Na2AgInSe2 (P-6m2)

Na2AgInSe2 was modelled from Na2AgAuTe2 (P-6m2) by replacing Te by Se, then replacing Au by In.

Our DFT code relaxed the cell in r2SCAN, with our DFT code's soft PAW datasets, plane waves to 500 eV, Gaussian smearing of 0.1 eV. A copy was also relaxed with PBEsol (our DFT code) and the machine-learned potential PET-OMat-S.

Computing times, on virtual CPUs of a shared AMD EPYC server
Method | k-points | One run
r2SCAN (our DFT code) | 10×10×5 | 56 s on 1 CPU
PBEsol (our DFT code) | 10×10×5 | 26 s on 1 CPU
MS2 (GPAW) | 10×10×5 | not given
TM (VASP) | 10×10×5 | not given
HSE06 (our DFT code) | 10×10×5 | 47 s on 8 CPUs
PET-OMat-S | n/a | under 1 s on 1 CPU
One run is the wall time to compute the 6-atom cell from scratch, at fixed geometry with those k-points, plus any analysis of its bands, orbitals and charges, which differs between methods.

The cell's proportions changed by 34% as it relaxed. A machine-learned potential finds that this structure, once disturbed, distorts and gains at least 146 meV per atom. The density of states is a broadened average over interpolated bands, and can be 20% or more from the value at the Fermi level itself.

Property | Method and value
Formation energy (eV/atom) | r2SCAN gives −0.558, PBEsol gives −0.443, PET-OMat-S gives −0.480
Volume per atom (Å³) | r2SCAN gives 23.77, PBEsol gives 22.72, PET-OMat-S gives 24.43
Bulk modulus (GPa) | PBEsol gives 34
Density of states at E_F (states/eV per atom) | r2SCAN gives 0.13, PBEsol gives 0.15
Shear modulus (GPa) | PBEsol gives 8
Debye temperature from elasticity (K) | PBEsol gives 149

It has no band gap in r2SCAN. It has none in HSE06 either.

At 0 K, r2SCAN finds it unstable, with imaginary vibration at the zone centre (down to 42i cm⁻¹).

The crystal is hexagonal (P-6m2). Its primitive cell in JSON:
{"lattice_angstrom": [[4.9153, 0.0, 0.0], [-2.4576, 4.2567, 0.0], [0.0, 0.0, 6.8174]], "species": ["Na", "Na", "Ag", "Se", "Se", "In"], "fractional": [[0.0, 0.0, 0.2428], [0.0, 0.0, 0.7572], [0.3333, 0.6667, 0.0], [0.3333, 0.6667, 0.5], [0.6667, 0.3333, 0.0], [0.6667, 0.3333, 0.5]]}